Relaxed structures: Hf2IrPd

Films of Hf2IrPd were cut with (001) or (010) faces. Each has the bulk's composition, and bare surfaces. Indices refer to the conventional cell of the ordered crystal (Cmcm). The in-plane lattice was held at the bulk's, and all atoms relaxed.

Hf2IrPd (Cmcm), relaxed in PBEsol:
{"group": "Cmcm", "cell": {"a": 3.476, "b": 19.241, "c": 4.295}, "sites": [["Hf", "4c", 0, 0.0637, 0.75], ["Hf", "4c", 0, 0.196, 0.25], ["Ir", "4c", 0, 0.3328, 0.25], ["Pd", "4c", 0, 0.4438, 0.75]]}

The (001) surface of Hf2IrPd (Cmcm), 8.6 Å film, relaxed in r2SCAN:
16
Lattice="9.8428 -0.0006 0 -0.6216 3.4429 0 0 0 19.4485" pbc="T T F"
Hf 7.885 3.201 6.378
Pd 0.674 1.899 6.505
Hf 3.649 0.659 6.716
Ir 6.288 1.135 6.703
Hf 1.078 0.195 8.54
Ir 2.839 2.29 8.591
Pd 8.413 1.519 8.665
Hf 5.517 2.774 8.676
Hf 3.704 0.669 10.772
Pd 0.808 1.923 10.784
Ir 6.382 1.152 10.857
Hf 8.143 3.248 10.908
Ir 2.934 2.307 12.745
Hf 5.572 2.783 12.733
Pd 8.547 1.543 12.944
Hf 1.336 0.241 13.071

The (001) surface of Hf2IrPd (Cmcm), 8.6 Å film, relaxed in PBEsol:
16
Lattice="9.7769 -0.0015 0 -0.6177 3.4215 0 0 0 19.4485" pbc="T T F"
Hf 7.851 3.184 6.388
Pd 0.688 1.891 6.528
Hf 3.616 0.653 6.726
Ir 6.249 1.128 6.708
Hf 1.072 0.193 8.558
Ir 2.821 2.276 8.611
Pd 8.348 1.507 8.658
Hf 5.48 2.756 8.676
Hf 3.679 0.664 10.772
Ir 6.338 1.144 10.837
Pd 0.811 1.913 10.79
Hf 8.088 3.227 10.89
Ir 2.91 2.292 12.741
Hf 5.543 2.767 12.723
Pd 8.472 1.529 12.92
Hf 1.308 0.236 13.06

The (010) surface of Hf2IrPd (Cmcm), 9.6 Å film, relaxed in r2SCAN:
8
Lattice="4.3187 0 0 0 3.4985 0 0 0 20.5394" pbc="T T F"
Hf 1.08 1.749 6.625
Ir 3.239 0 7.052
Hf 3.239 1.749 9.032
Pd 1.08 0 9.173
Pd 3.239 0 11.366
Hf 1.08 1.749 11.508
Ir 1.08 0 13.487
Hf 3.239 1.749 13.915

The (010) surface of Hf2IrPd (Cmcm), 9.6 Å film, relaxed in PBEsol:
8
Lattice="4.2941 0 0 0 3.4768 0 0 0 20.5394" pbc="T T F"
Hf 1.074 1.738 6.665
Ir 3.221 0 7.078
Hf 3.221 1.738 9.056
Pd 1.074 0 9.157
Pd 3.221 0 11.382
Hf 1.074 1.738 11.483
Ir 1.074 0 13.462
Hf 3.221 1.738 13.874
